Sm2HgCd (Fm-3m)

This crystal was derived from Sm2HgZn (Fm-3m) by replacing Zn by Cd.

Method
VASP relaxed the cell in PBEsol, with PBE PAW potentials (Cd, Sm, Hg), a 500 eV cutoff, Gaussian smearing of 0.1 eV. That geometry also served for r2SCAN (VASP) and all-electron PBE (FLEUR). A copy was also relaxed with the machine-learned potential SevenNet-l3i5.

Computing times, on virtual CPUs of a shared server
Method | k-points | One run
PBEsol (VASP) | 9×9×9 | not given
PBE (FLEUR) | 9×9×9 | 8.9 min on 1 CPU
r2SCAN (VASP) | 9×9×9 | not given
SevenNet-l3i5 | n/a | under 1 s on 1 CPU
One run is the wall time to compute the 4-atom cell from scratch, at fixed geometry with those k-points, plus any analysis of its bands, orbitals and charges, which differs between methods.

The density of states is a broadened average over interpolated bands, and can be 20% or more from the value at the Fermi level itself. PBEsol: Without U the 4f levels lie too near the Fermi level. r2SCAN: Without U the 4f levels lie too near the Fermi level. PBE: The open 4f shell is treated as ordinary bands, which puts it at or too near the Fermi level, so gaps aren't realistic. The Fermi velocity is from interpolated bands, which at times puts it 10 to 20% too low. Bulk Sm2HgCd was computed with parallel spins. At its relaxed geometry under PBEsol, the lower of two antiparallel starts ends within 15 meV per magnetic atom, so the true order is left open.

Properties
Property | PBEsol | SevenNet-l3i5 | r2SCAN | PBE
Formation energy (eV/atom) | −0.476 | −0.407 | n/a | n/a
Spin moment per atom (μB) | 2.97 | n/a | 2.94 | 2.97
Volume per atom (Å³) | 27.29 | 27.61 | n/a | n/a
Bulk modulus (GPa) | n/a | 57 | n/a | n/a
Density of states at E_F (states/eV per atom) | 4.12 | n/a | 3.55 | 3.71
Mean Fermi velocity (10⁵ m/s) | 0.8 | n/a | 0.9 | 0.9

It has no band gap in PBEsol, and the states at the Fermi level are mainly Sm f.

Stability
At 0 K, SevenNet-l3i5 finds a vibration that is very soft or unstable.

Structure
The crystal is cubic (Fm-3m). Its primitive cell in POSCAR format:
Sm2HgCd
1.0
0 3.7932 3.7932
3.7932 0 3.7932
3.7932 3.7932 0
Cd Sm Hg
1 2 1
Direct
0.5 0.5 0.5
0.75 0.75 0.75
0.25 0.25 0.25
0 0 0